Relaxed structures: InGaAlP3

One point defect at a time was put into InGaAlP3: Ga vacancy (site 1 of 2); Ga-on-In antisite (site 2 of 2); P vacancy (next to 3 Al and 1 Ga). The perfect cell has 36 atoms. Its lattice was held, and the atoms relaxed.

InGaAlP3 (P3m1), relaxed in PBE (VASP):
{"group": "P3m1", "cell": {"a": 3.997, "c": 19.632}, "sites": [["Al", "1b", "1/3", "2/3", 0.3337], ["Al", "1b", "1/3", "2/3", 0.8333], ["Ga", "1a", 0, 0, 0.993], ["Ga", "1c", "2/3", "1/3", 0.6732], ["In", "1a", 0, 0, 0.5024], ["In", "1c", "2/3", "1/3", 0.1628], ["P", "1a", 0, 0, 0.3711], ["P", "1a", 0, 0, 0.8711], ["P", "1b", "1/3", "2/3", 0.2131], ["P", "1b", "1/3", "2/3", 0.712], ["P", "1c", "2/3", "1/3", 0.0319], ["P", "1c", "2/3", "1/3", 0.5524]]}

A neutral Ga vacancy (site 1 of 2) in InGaAlP3 (P3m1), 36-atom cell, spin-polarized, relaxed in PBE (VASP):
{"group": "P31m", "cell": {"a": 6.923, "c": 19.632}, "sites": [["Al", "3c", 0, 0.3293, 0.163], ["Al", "3c", 0, 0.3335, 0.6675], ["Ga", "2b", "1/3", "2/3", 0.0066], ["Ga", "3c", 0, 0.6669, 0.3247], ["In", "1a", 0, 0, 0.4973], ["In", "2b", "1/3", "2/3", 0.4974], ["In", "3c", 0, 0.6667, 0.8417], ["P", "1a", 0, 0, 0.1249], ["P", "1a", 0, 0, 0.6291], ["P", "2b", "1/3", "2/3", 0.1289], ["P", "2b", "1/3", "2/3", 0.6292], ["P", "3c", 0, 0.332, 0.286], ["P", "3c", 0, 0.3321, 0.7884], ["P", "3c", 0, 0.6663, 0.4465], ["P", "3c", 0, 0.6671, 0.9712]]}

A neutral Ga-on-In antisite (site 2 of 2) in InGaAlP3 (P3m1), 36-atom cell, relaxed in PBE (VASP):
{"group": "P31m", "cell": {"a": 6.923, "c": 19.632}, "sites": [["Al", "3c", 0, 0.3305, 0.6639], ["Al", "3c", 0, 0.334, 0.168], ["Ga", "1a", 0, 0, 0.0071], ["Ga", "1a", 0, 0, 0.4959], ["Ga", "2b", "1/3", "2/3", 0.007], ["Ga", "3c", 0, 0.6699, 0.3293], ["In", "2b", "1/3", "2/3", 0.4975], ["In", "3c", 0, 0.6657, 0.836], ["P", "1a", 0, 0, 0.1299], ["P", "1a", 0, 0, 0.6205], ["P", "2b", "1/3", "2/3", 0.1295], ["P", "2b", "1/3", "2/3", 0.6284], ["P", "3c", 0, 0.3317, 0.785], ["P", "3c", 0, 0.3353, 0.2898], ["P", "3c", 0, 0.6664, 0.9676], ["P", "3c", 0, 0.683, 0.4509]]}

A neutral P vacancy (next to 3 Al and 1 Ga) in InGaAlP3 (P3m1), 36-atom cell, spin-polarized, relaxed in PBE (VASP):
{"group": "P31m", "cell": {"a": 6.923, "c": 19.632}, "sites": [["Al", "3c", 0, 0.3287, 0.1607], ["Al", "3c", 0, 0.3338, 0.6677], ["Ga", "1a", 0, 0, 0.0293], ["Ga", "2b", "1/3", "2/3", 0.0063], ["Ga", "3c", 0, 0.666, 0.3232], ["In", "1a", 0, 0, 0.4962], ["In", "2b", "1/3", "2/3", 0.4967], ["In", "3c", 0, 0.6718, 0.841], ["P", "1a", 0, 0, 0.6291], ["P", "2b", "1/3", "2/3", 0.1275], ["P", "2b", "1/3", "2/3", 0.6288], ["P", "3c", 0, 0.3288, 0.2827], ["P", "3c", 0, 0.3367, 0.7892], ["P", "3c", 0, 0.6657, 0.4451], ["P", "3c", 0, 0.6746, 0.973]]}
